Relaxed structures: Nb6AsP5

The amount of Ti in Nb6AsP5 was varied, by putting it in place of one Nb atom (site 4 of 4) in cells of 36, 24 and 12 atoms. In each cell the atoms and the lattice relaxed.

Ti substituting for Nb (site 4 of 4) in Nb6AsP5 (C2), 5.56% Ti, relaxed in PBE (Quantum ESPRESSO):
36
Lattice="0.0212 -5.7485 -7.1339 0.0212 5.7485 -7.1339 7.1366 5.7485 -0.0212" pbc="T T T"
Nb 3.578 2.906 -13.074
P 5.973 3.827 -13.085
P 2.402 0.974 -11.904
Nb 7.163 5.734 -11.871
Ti 1.221 2.876 -10.704
Nb 5.977 2.867 -10.718
P 3.59 3.808 -10.705
Nb 2.416 -0.014 -9.559
Nb 4.799 5.736 -9.571
P 4.788 0.946 -9.512
P 0.04 0.974 -9.504
Nb 3.622 2.903 -8.352
P 5.989 3.826 -8.351
Nb 6.001 8.655 -8.356
Nb 1.244 -2.843 -8.342
P 1.236 3.821 -8.345
As 7.157 0.957 -7.152
Nb 0.024 -0.029 -7.14
Nb 4.779 -0.03 -7.148
As 2.401 0.957 -7.144
Nb 2.398 5.719 -7.134
As 4.779 6.705 -7.148
P 1.185 -1.928 -5.93
Nb 1.177 2.905 -5.933
Nb 5.936 2.903 -5.944
P 3.569 3.826 -5.945
P 4.769 0.946 -4.784
P 7.145 6.69 -4.789
Nb 2.387 -0.015 -4.722
Nb 4.759 5.736 -4.725
Nb 3.581 2.867 -3.578
P 1.2 3.814 -3.57
P 5.968 3.808 -3.591
Nb 0.013 -0.015 -2.419
P 2.392 0.942 -2.373
P 3.585 3.827 -1.211

Ti substituting for Nb (site 4 of 4) in Nb6AsP5 (C2), 8.33% Ti, relaxed in PBE (Quantum ESPRESSO):
24
Lattice="2.3767 -5.7429 -0.0131 2.3464 0.0037 7.1219 -7.1392 -5.7467 0.0303" pbc="T T T"
As -4.762 -10.533 0.018
Nb -4.76 -5.781 0.027
Nb -1.227 -8.586 1.21
P -3.598 -7.675 1.227
Nb 1.153 -2.841 1.201
P -1.211 -1.916 1.202
Nb -2.403 -5.756 2.426
Nb 2.357 -5.758 2.405
P -4.78 -4.778 2.391
P -0.016 -4.797 2.359
Ti -3.584 -8.624 3.58
P -1.219 -7.68 3.577
Nb -1.207 -2.877 3.572
P 1.181 -1.939 3.555
Nb -4.774 -5.761 4.735
Nb -0.015 -5.752 4.706
P 2.365 -4.771 4.749
P -2.401 -4.799 4.777
Nb -1.189 -8.585 5.929
P -3.575 -7.67 5.934
P 1.174 -7.659 5.925
Nb 1.193 -2.841 5.92
Nb 2.345 -5.767 7.114
As -0.037 -4.782 7.13

Ti substituting for Nb (site 4 of 4) in Nb6AsP5 (C2), 16.7% Ti, relaxed in PBE (Quantum ESPRESSO):
12
Lattice="4.7503 0 -0.017 2.3751 5.7521 -0.0085 2.3496 0 7.1133" pbc="T T T"
As 4.75 0.959 -0.017
Nb 4.75 5.714 -0.017
Nb 3.529 2.906 1.189
P 5.911 3.825 1.191
P 2.361 0.97 2.357
Nb 7.102 5.73 2.388
Ti 5.925 2.872 3.54
P 3.55 3.809 3.548
P 4.739 0.97 4.74
Nb 4.748 5.73 4.691
Nb 3.571 2.906 5.907
P 5.939 3.825 5.889
